Crystal record: Mn2Al2Si (P-3m1)

This crystal was modelled from Co2Al2Si (P-3m1) by replacing Co by Mn.

Our DFT code relaxed the cell in r2SCAN, with our DFT code's soft PAW datasets, plane waves to 500 eV, Gaussian smearing of 0.1 eV. A copy was also relaxed with the hybrid HSE06 (our DFT code) and PBEsol (our DFT code).

Computing times, on virtual CPUs of a shared AMD EPYC server
Method | k-points | One run
r2SCAN (our DFT code) | 12×12×8 | 78 s on 1 CPU
PBEsol (our DFT code) | 12×12×8 | 48 s on 1 CPU
r2SCAN+SOC (VASP) | 12×12×8 | not given
SCAN (VASP) | 12×12×8 | not given
mBEEF (VASP) | 12×12×8 | not given
HSE06 (our DFT code) | 10×10×7 | 34 s on 8 CPUs
RPA@PBEsol (VASP) | n/a | not given
PBEsol+DMFT (w2dynamics) | 14×14×10 | not given
One run is the wall time to compute the 5-atom cell from scratch, at fixed geometry with those k-points, plus any analysis of its bands, orbitals and charges, which differs between methods. The RPA's time for a cell covers about twenty starts of its program, on the primitive cell and several k-meshes, which count as one run. DMFT's k-points and times are for primitive cells, which can have fewer atoms, and one run covers its bands and all the iterations of its loop.

r2SCAN tends to overstate a metal's moments. The formation energy's elemental references include antiferromagnetic fcc Mn. HSE06 tends to make a metal's bands too wide and its moments too large, so a GGA is often nearer to measurement. The density of states is a broadened average over interpolated bands, and can be 20% or more from the value at the Fermi level itself. Bulk Mn2Al2Si was computed with parallel spins. At its relaxed geometry under PBEsol, one antiparallel start ends about 30 meV per magnetic atom higher, and no other order was tried. That test may not hold for r2SCAN, which finds much larger moments.

The crystal is trigonal, P-3m1 (No. 164), with a = 4.041 Å, c = 5.112 Å. Its sites are Al 2d (2/3, 1/3, 0.369); Si 1a (0, 0, 0); Mn 2d (1/3, 2/3, 0.122).

Property | r2SCAN | HSE06 | PBEsol
Formation energy (eV/atom) | −0.211 | n/a | −0.254
Spin moment per atom (μB) | 0.96 | 1.32 | 0.66
Volume per atom (Å³) | 14.46 | n/a | 13.83
Bulk modulus (GPa) | 117 | n/a | 139
Density of states at E_F (states/eV per atom) | 0.53 | 0.34 | 0.63
Shear modulus (GPa) | 59 | n/a | 66

It has no band gap in r2SCAN, and the states at the Fermi level are mainly Mn d. It has none in HSE06 either. Dynamical mean-field theory (PBEsol+DMFT in w2dynamics; U = 6 eV and J = 0.76 eV on Mn d) describes the paramagnet at 600 K. Such results depend on U and J. The paramagnet is a metal whose quasiparticles are damped, so its mass enhancement is rough. It has a mass enhancement of 3.3 and unscreened d moments of up to 1.6 μB.

At 0 K, PBEsol finds it unstable, with imaginary vibration at the zone centre (down to 63i cm⁻¹), though HSE06 finds no imaginary vibration at the zone centre. The RPA's numerical error is about 5 meV per atom in a crystal with a clear gap and 15 in one without (40 in a magnetic metal), or at times three times that, so it doesn't resolve smaller differences. Its formation energies count from magnetic elements whose own energies can be 0.1 to 0.2 eV per atom off. In RPA@PBEsol (VASP), at the r2SCAN geometry and so with some strain energy, this crystal's formation energy from the elements is −0.216 eV/atom.